Relaxed structures: ScVGe4

Biaxial strain was applied to ScVGe4 in the (010) plane. Positive strain is tensile. Indices refer to the conventional cell of the ordered crystal (F222). The atoms and the rest of the lattice relaxed, so that the only stress is the imposed one.

ScVGe4 (F222), -1% biaxial strain in the (010) plane, relaxed in PBE (VASP):
{"group": "F222", "cell": {"a": 5.046, "b": 8.759, "c": 8.84}, "sites": [["Ge", "8f", 0, 0.1658, 0], ["Ge", "8i", 0.25, 0.0839, 0.25], ["Sc", "4b", 0, 0, 0.5], ["V", "4d", 0.25, 0.25, 0.75]]}

ScVGe4 (F222), -0.5% biaxial strain in the (010) plane, relaxed in PBE (VASP):
{"group": "F222", "cell": {"a": 5.072, "b": 8.743, "c": 8.884}, "sites": [["Ge", "8f", 0, 0.1655, 0], ["Ge", "8i", 0.25, 0.0835, 0.25], ["Sc", "4b", 0, 0, 0.5], ["V", "4d", 0.25, 0.25, 0.75]]}

ScVGe4 (F222), +0.5% biaxial strain in the (010) plane, relaxed in PBE (VASP):
{"group": "F222", "cell": {"a": 5.123, "b": 8.714, "c": 8.973}, "sites": [["Ge", "8f", 0, 0.1649, 0], ["Ge", "8i", 0.25, 0.0827, 0.25], ["Sc", "4b", 0, 0, 0.5], ["V", "4d", 0.25, 0.25, 0.75]]}

ScVGe4 (F222), +1% biaxial strain in the (010) plane, relaxed in PBE (VASP):
{"group": "F222", "cell": {"a": 5.148, "b": 8.7, "c": 9.018}, "sites": [["Ge", "8f", 0, 0.1646, 0], ["Ge", "8i", 0.25, 0.0823, 0.25], ["Sc", "4b", 0, 0, 0.5], ["V", "4d", 0.25, 0.25, 0.75]]}

ScVGe4 (F222), +1% biaxial strain in the (010) plane, other dimensions held, relaxed in PBE (VASP):
{"group": "F222", "cell": {"a": 5.148, "b": 8.729, "c": 9.018}, "sites": [["Ge", "8f", 0, 0.1647, 0], ["Ge", "8i", 0.25, 0.0824, 0.25], ["Sc", "4b", 0, 0, 0.5], ["V", "4d", 0.25, 0.25, 0.75]]}
